W2Sn2SeTe7 (Pm)

This crystal was built from W2Mo2SeTe7 (Pm; itself made from MoTe2 by substitution) by replacing Mo by Sn.

VASP relaxed the cell in rev-vdW-DF2, with PBE PAW potentials (Se, Sn_d, Te, W_sv), a 500 eV cutoff, Gaussian smearing of 0.1 eV.

Computing times, on virtual CPUs of a shared server
Method | k-points | One run
rev-vdW-DF2 (VASP) | 5×9×3 | 2.7 min on 12 CPUs
One run is the wall time to compute the 12-atom cell from scratch, at fixed geometry with those k-points, plus any analysis of its bands, orbitals and charges, which differs between methods.

The cell's proportions changed by 30% as it relaxed. The density of states is a broadened average over interpolated bands, and can be 20% or more from the value at the Fermi level itself.

Formation energy (eV/atom): rev-vdW-DF2 gives −0.018
Volume per atom (Å³): rev-vdW-DF2 gives 28.86
Density of states within 0.4 eV of E_F (states/eV per atom): rev-vdW-DF2 gives 0.54

It has no band gap in rev-vdW-DF2, and the states at the Fermi level are mainly W d and Te p.

The crystal is monoclinic, Pm (No. 6), with a = 7.537 Å, b = 3.660 Å, c = 12.928 Å, β = 103.8°. Its sites are Se 1b (0.475, 1/2, 0.3766); Sn 1a (0.738, 0, 0.4947), 1b (0.754, 1/2, 0.0084); Te 1a (0.466, 0, 0.6315), 1a (0.576, 0, 0.1409), 1b (0.366, 1/2, 0.8709), 1b (0.140, 1/2, 0.1302), 1a (0.915, 0, 0.8622), 1a (0.034, 0, 0.3663), 1b (0.033, 1/2, 0.6301); W 1b (0.259, 1/2, 0.4926), 1a (0.245, 0, 0.9955).